Relaxed structures: HfSTe

In a sheet of HfSTe, every Hf atom was replaced by Ti, Mo or Sn. Each began in the structure of HfSTe, and the atoms and the in-plane lattice relaxed within its symmetry.

A sheet of HfSTe, relaxed in PBEsol (Quantum ESPRESSO):
6
Lattice="6.471 0 0 0 3.6787 0 0 0 16.8252" pbc="T T F"
Te 2.155 0 6.509
S 5.367 1.839 7.062
Hf 0 0 8.413
Hf 3.236 1.839 8.413
S 1.104 1.839 9.763
Te 4.316 0 10.317

A sheet of TiSTe, relaxed in PBEsol (Quantum ESPRESSO):
6
Lattice="6.0958 0 0 0 3.4195 0 0 0 16.684" pbc="T T F"
Te 2.027 0 6.461
S 5.053 1.71 7.013
Ti 0 0 8.342
Ti 3.048 1.71 8.342
S 1.043 1.71 9.671
Te 4.069 0 10.223

A sheet of MoSTe, unstable to distortion according to a learned potential, relaxed in PBEsol (Quantum ESPRESSO):
6
Lattice="5.588 0 0 0 3.2486 0 0 0 16.7489" pbc="T T F"
Te 1.859 0 6.388
S 4.664 1.624 6.847
Mo 0 0 8.374
Mo 2.794 1.624 8.374
S 0.924 1.624 9.902
Te 3.729 0 10.361

A sheet of SnSTe, relaxed in PBEsol (Quantum ESPRESSO):
6
Lattice="6.7037 0 0 0 3.7948 0 0 0 16.8066" pbc="T T F"
Te 2.221 0 6.527
S 5.572 1.897 7.008
Sn 0 0 8.403
Sn 3.352 1.897 8.403
S 1.132 1.897 9.799
Te 4.483 0 10.279

A sheet of TiSTe, held on the lattice of HfSTe, relaxed in PBEsol (Quantum ESPRESSO):
6
Lattice="6.4711 0 0 0 3.6788 0 0 0 16.8252" pbc="T T F"
Te 2.165 0 6.632
S 5.364 1.839 7.201
Ti 0 0 8.413
Ti 3.236 1.839 8.413
S 1.107 1.839 9.624
Te 4.306 0 10.193
